Relaxed structures: V5Mo4

Films of V5Mo4 with (110) faces were cut to different thicknesses. Each has the bulk's composition, and bare surfaces. The in-plane lattice was held at the bulk's, and all atoms relaxed.

V5Mo4 (I4/mmm), relaxed in PBEsol:
{"group": "I4/mmm", "cell": {"a": 9.088, "c": 3.033}, "sites": [["Mo", "8h", 0.1666, 0.1666, 0.5], ["V", "2a", 0, 0, 0], ["V", "8i", 0, 0.3353, 0]]}

V5Mo4 (I4/mmm), relaxed in r2SCAN+D3(BJ)-ATM:
{"group": "I4/mmm", "cell": {"a": 9.129, "c": 3.046}, "sites": [["Mo", "8h", 0.1668, 0.1668, 0.5], ["V", "2a", 0, 0, 0], ["V", "8i", 0, 0.335, 0]]}

The (110) surface of V5Mo4 (I4/mmm), 6.4 Å film, relaxed in r2SCAN:
9
Lattice="6.6501 0.0006 0 -0.7013 2.9718 0 0 0 17.3095" pbc="T T F"
Mo 0 0 6.465
V 4.26 1.005 6.574
V 1.689 1.967 6.574
Mo 2.071 0.489 8.655
V -0.351 1.486 8.655
Mo 3.877 2.484 8.655
V 4.26 1.005 10.735
V 1.689 1.967 10.735
Mo 0 0 10.844

The (110) surface of V5Mo4 (I4/mmm), 6.4 Å film, relaxed in PBEsol:
9
Lattice="6.6029 -0.0001 0 -0.6966 2.952 0 0 0 17.3095" pbc="T T F"
Mo 0 0 6.482
V 4.226 0.997 6.59
V 1.68 1.955 6.59
Mo 2.057 0.485 8.655
V -0.348 1.476 8.655
Mo 3.849 2.466 8.655
V 4.226 0.997 10.719
V 1.68 1.955 10.719
Mo 0 0 10.827

The (110) surface of V5Mo4 (I4/mmm), 6.4 Å film, relaxed in r2SCAN+D3(BJ)-ATM:
9
Lattice="6.6325 0.0007 0 -0.6994 2.9638 0 0 0 17.3095" pbc="T T F"
Mo 0 0 6.465
V 4.245 1.002 6.574
V 1.688 1.963 6.574
Mo 2.065 0.487 8.655
V -0.35 1.482 8.655
Mo 3.868 2.477 8.655
V 4.245 1.002 10.735
V 1.688 1.963 10.735
Mo 0 0 10.844

The (110) surface of V5Mo4 (I4/mmm), 12.9 Å film, relaxed in r2SCAN:
18
Lattice="6.6501 0.0006 0 -0.7013 2.9718 0 0 0 23.736" pbc="T T F"
Mo 0 0 6.455
V 4.283 1.011 6.556
V 1.666 1.962 6.556
Mo 2.082 0.491 8.612
V -0.351 1.486 8.642
Mo 3.867 2.481 8.612
Mo 0 0 10.797
V 4.185 0.988 10.8
V 1.764 1.985 10.8
V 2.114 0.499 12.936
Mo -0.351 1.486 12.939
V 3.834 2.473 12.936
V 0 0 15.094
Mo 4.218 0.995 15.124
Mo 1.731 1.977 15.124
V 2.017 0.476 17.18
V 3.932 2.497 17.18
Mo -0.351 1.486 17.281

The (110) surface of V5Mo4 (I4/mmm), 12.9 Å film, relaxed in PBEsol:
18
Lattice="6.6029 -0.0001 0 -0.6966 2.952 0 0 0 23.736" pbc="T T F"
Mo 0 0 6.499
V 4.239 1 6.589
V 1.667 1.952 6.589
Mo 2.068 0.488 8.638
Mo 3.838 2.464 8.638
V -0.348 1.476 8.659
Mo 0 0 10.801
V 4.155 0.98 10.81
V 1.752 1.972 10.81
V 2.1 0.496 12.926
Mo -0.348 1.476 12.935
V 3.806 2.456 12.926
V 0 0 15.077
Mo 4.186 0.988 15.098
Mo 1.72 1.964 15.098
V 2.015 0.476 17.147
V 3.891 2.476 17.147
Mo -0.348 1.476 17.237

The (110) surface of V5Mo4 (I4/mmm), 12.9 Å film, relaxed in r2SCAN+D3(BJ)-ATM:
18
Lattice="6.6325 0.0007 0 -0.6994 2.9638 0 0 0 23.736" pbc="T T F"
Mo 0 0 6.464
V 4.267 1.007 6.564
V 1.666 1.958 6.564
Mo 2.076 0.49 8.622
V -0.35 1.482 8.65
Mo 3.857 2.475 8.622
Mo 0 0 10.799
V 4.173 0.985 10.803
V 1.76 1.98 10.803
V 2.11 0.498 12.933
Mo -0.35 1.482 12.937
V 3.823 2.467 12.933
V 0 0 15.086
Mo 4.207 0.993 15.114
Mo 1.726 1.972 15.114
V 2.016 0.476 17.172
V 3.917 2.489 17.172
Mo -0.35 1.482 17.272

The (110) surface of V5Mo4 (I4/mmm), 19.3 Å film, relaxed in r2SCAN:
27
Lattice="6.6501 0.0006 0 -0.7013 2.9718 0 0 0 30.1625" pbc="T T F"
Mo 0 0 6.435
V 4.287 1.012 6.538
V 1.662 1.961 6.538
Mo 2.082 0.491 8.591
V -0.351 1.486 8.627
Mo 3.867 2.481 8.591
Mo 0 0 10.773
V 4.183 0.987 10.773
V 1.766 1.985 10.773
V 2.11 0.498 12.91
Mo -0.351 1.486 12.918
V 3.838 2.474 12.91
V 0 0 15.081
Mo 4.196 0.99 15.081
Mo 1.753 1.982 15.081
Mo -0.351 1.486 17.245
V 2.11 0.498 17.252
V 3.838 2.474 17.252
Mo 0 0 19.39
V 4.183 0.987 19.39
V 1.766 1.985 19.39
V -0.351 1.486 21.535
Mo 2.082 0.491 21.572
Mo 3.867 2.481 21.572
V 4.287 1.012 23.625
V 1.662 1.961 23.625
Mo 0 0 23.727

The (110) surface of V5Mo4 (I4/mmm), 19.3 Å film, relaxed in PBEsol:
27
Lattice="6.6029 -0.0001 0 -0.6966 2.952 0 0 0 30.1625" pbc="T T F"
Mo 0 0 6.503
V 4.241 1.001 6.594
V 1.665 1.951 6.594
Mo 2.068 0.488 8.639
Mo 3.838 2.464 8.639
V -0.348 1.476 8.666
Mo 0 0 10.798
V 4.152 0.98 10.807
V 1.755 1.972 10.807
V 2.097 0.495 12.923
Mo -0.348 1.476 12.935
V 3.809 2.457 12.923
V 0 0 15.081
Mo 4.169 0.984 15.081
Mo 1.737 1.968 15.081
V 2.097 0.495 17.239
Mo -0.348 1.476 17.227
V 3.809 2.457 17.239
Mo 0 0 19.364
V 4.152 0.98 19.356
V 1.755 1.972 19.356
Mo 2.068 0.488 21.523
V -0.348 1.476 21.496
Mo 3.838 2.464 21.523
V 4.241 1.001 23.569
V 1.665 1.951 23.569
Mo 0 0 23.659

The (110) surface of V5Mo4 (I4/mmm), 19.3 Å film, relaxed in r2SCAN+D3(BJ)-ATM:
27
Lattice="6.6325 0.0007 0 -0.6994 2.9638 0 0 0 30.1625" pbc="T T F"
Mo 0 0 6.453
V 4.271 1.008 6.555
V 1.662 1.957 6.555
Mo 2.076 0.49 8.609
V -0.35 1.482 8.643
Mo 3.857 2.475 8.609
Mo 0 0 10.783
V 4.171 0.984 10.785
V 1.762 1.98 10.785
V 2.106 0.497 12.915
Mo -0.35 1.482 12.924
V 3.827 2.468 12.915
V 0 0 15.081
Mo 4.185 0.988 15.081
Mo 1.748 1.977 15.081
V 2.106 0.497 17.248
Mo -0.35 1.482 17.239
V 3.827 2.468 17.248
Mo 0 0 19.379
V 4.171 0.984 19.377
V 1.762 1.98 19.377
V -0.35 1.482 21.52
Mo 2.076 0.49 21.554
Mo 3.857 2.475 21.554
V 4.271 1.008 23.608
V 1.662 1.957 23.608
Mo 0 0 23.71
